Relaxed structures: GaAlP2

One point defect at a time was put into GaAlP2: Al vacancy; Ga-on-P antisite (next to 3 Al and 1 P); Ga vacancy. The perfect cell has 28 atoms. Its lattice was held, and the atoms relaxed.

A neutral Al vacancy in GaAlP2 (R3m), 28-atom cell, relaxed in PBEsol:
{"group": "R3", "cell": {"a": 10.158, "c": 19.325}, "sites": [["Al", "9b", 0.0578, 0.2436, 0.527], ["Al", "9b", 0.1339, 0.7146, 0.8597], ["Ga", "3a", 0, 0, 0.0221], ["Ga", "9b", 0.047, 0.2301, 0.6574], ["Ga", "9b", 0.1375, 0.7062, 0.9899], ["P", "3a", 0, 0, 0.3693], ["P", "3a", 0, 0, 0.4834], ["P", "9b", 0.0469, 0.2386, 0.1523], ["P", "9b", 0.0495, 0.2485, 0.0369], ["P", "9b", 0.1451, 0.7149, 0.3754], ["P", "9b", 0.1612, 0.7101, 0.4885]]}

A neutral Ga vacancy in GaAlP2 (R3m), 28-atom cell, relaxed in PBEsol:
{"group": "R3", "cell": {"a": 10.158, "c": 19.325}, "sites": [["Al", "3a", 0, 0, 0.2643], ["Al", "9b", 0.04, 0.2352, 0.9618], ["Al", "9b", 0.1493, 0.7131, 0.2945], ["Ga", "9b", 0.0473, 0.2453, 0.0918], ["Ga", "9b", 0.1473, 0.7229, 0.4246], ["P", "3a", 0, 0, 0.8024], ["P", "3a", 0, 0, 0.9164], ["P", "9b", 0.0438, 0.2189, 0.4643], ["P", "9b", 0.0477, 0.2368, 0.578], ["P", "9b", 0.135, 0.7161, 0.9162], ["P", "9b", 0.1416, 0.7133, 0.8005]]}
